Relaxed structures: Mg3In2SiO8

One point defect at a time was put into Mg3In2SiO8: O vacancy (site 6 of 8); In vacancy (site 1 of 2). The perfect cell has 28 atoms. Its lattice was held, and the atoms relaxed.

A neutral O vacancy (site 6 of 8) in Mg3In2SiO8 (P1), 28-atom cell, relaxed in r2SCAN (VASP):
27
Lattice="0 6.5539 0 0.6279 3.2769 -5.7649 -8.3923 -1.6385 0.0173" pbc="T T T"
O -4.694 7.746 -5.451
Mg -2.238 4.86 -5.099
Mg -2.528 8.149 -5.077
O -0.335 4.873 -5.009
O -0.629 8.195 -4.919
O -6.943 1.6 -3.68
O -6.925 4.968 -3.718
Mg -5.031 1.668 -3.505
O -3.053 4.947 -3.351
Mg -5.03 4.986 -3.41
O -3.071 1.697 -3.252
In 0.225 8.183 -2.96
In -8.003 3.286 -2.859
Mg -2.649 3.318 -2.35
O -4.987 6.638 -2.333
Mg -2.797 6.587 -2.282
O -5.139 3.342 -2.248
O -0.756 3.246 -2.016
O -0.847 6.6 -2.003
Si -5.29 0.255 -0.757
Si -4.929 3.256 -0.651
O -6.874 -0.09 -0.572
O -3.277 3.195 -0.454
O -3.701 -0.02 -0.251
In -8.311 1.724 0.001
O -5.391 1.795 -0.034
In -8.195 4.736 -0.018

A neutral O vacancy (site 6 of 8) in Mg3In2SiO8 (P1), 28-atom cell, relaxed in PBEsol (VASP) (doubtful: it relaxed to a cell whose proportions differ from the given one's by over 8%):
27
Lattice="0 6.559 0 0.6289 3.2795 -5.7687 -8.4113 -1.6397 0.0168" pbc="T T T"
O -4.712 7.829 -5.513
Mg -2.247 4.881 -5.093
Mg -2.516 8.166 -5.089
O -0.335 4.877 -5.01
O -0.611 8.195 -4.926
O -6.961 1.593 -3.694
O -6.943 4.968 -3.718
Mg -5.045 1.656 -3.504
Mg -5.04 4.976 -3.417
O -3.081 1.685 -3.264
O -3.059 4.945 -3.339
In 0.234 8.185 -2.958
In -8.023 3.284 -2.874
O -5.164 3.321 -2.264
Mg -2.65 3.308 -2.35
O -5.002 6.625 -2.324
Mg -2.802 6.589 -2.271
O -0.746 3.25 -2.012
O -0.838 6.597 -2.002
Si -5.304 0.22 -0.733
Si -4.961 3.263 -0.658
O -6.92 -0.063 -0.576
O -3.298 3.208 -0.452
O -3.684 0 -0.25
In -8.319 1.719 0.003
O -5.408 1.797 -0.001
In -8.222 4.749 -0.02

A neutral In vacancy (site 1 of 2) in Mg3In2SiO8 (P1), 28-atom cell, spin-polarized, relaxed in r2SCAN (VASP):
27
Lattice="0 6.5539 0 0.6279 3.2769 -5.7649 -8.3923 -1.6385 0.0173" pbc="T T T"
In -7.534 4.896 -5.674
O -4.654 8.199 -5.712
O -4.619 4.91 -5.616
Mg -2.456 8.2 -5.19
Mg -2.494 4.913 -5.133
O -0.549 5.098 -4.777
O -0.514 8.034 -4.812
Mg -4.957 1.64 -3.572
O -6.929 1.658 -3.626
O -6.878 4.911 -3.648
O -3.005 1.664 -3.352
Mg -4.968 4.896 -3.446
O -3.016 4.88 -3.276
In -8 -0.025 -2.732
In -8.016 3.314 -2.704
O -5.041 3.221 -2.351
O -4.987 6.585 -2.363
Mg -2.693 3.253 -2.27
Mg -2.808 6.568 -2.317
O -0.864 6.568 -2.184
O -0.739 3.273 -1.884
O -6.956 0.087 -0.813
O -6.972 3.2 -0.772
Si -5.263 0.013 -0.717
Si -5.273 3.261 -0.704
O -3.494 0.01 -0.411
O -3.519 3.273 -0.415

A neutral In vacancy (site 1 of 2) in Mg3In2SiO8 (P1), 28-atom cell, spin-polarized, relaxed in PBEsol (VASP) (doubtful: it relaxed to a cell whose proportions differ from the given one's by over 8%):
27
Lattice="0 6.559 0 0.6289 3.2795 -5.7687 -8.4113 -1.6397 0.0168" pbc="T T T"
In -7.584 4.908 -5.694
O -4.716 8.204 -5.714
O -4.622 4.917 -5.623
Mg -2.415 8.198 -5.152
Mg -2.462 4.926 -5.139
O -0.55 5.156 -4.801
O -0.51 7.98 -4.807
O -6.871 4.908 -3.661
O -6.991 1.648 -3.604
Mg -5.041 1.638 -3.551
Mg -4.962 4.911 -3.47
O -3.046 1.66 -3.332
O -2.996 4.895 -3.275
In -8.025 -0.013 -2.793
In -8.057 3.292 -2.792
O -5.019 3.254 -2.359
O -4.979 6.573 -2.359
Mg -2.714 3.26 -2.259
Mg -2.775 6.575 -2.29
O -0.811 6.572 -2.113
O -0.766 3.27 -1.894
O -6.968 0.101 -0.828
O -6.978 3.184 -0.819
Si -5.271 0.013 -0.713
Si -5.284 3.268 -0.708
O -3.513 -0.01 -0.384
O -3.544 3.296 -0.399
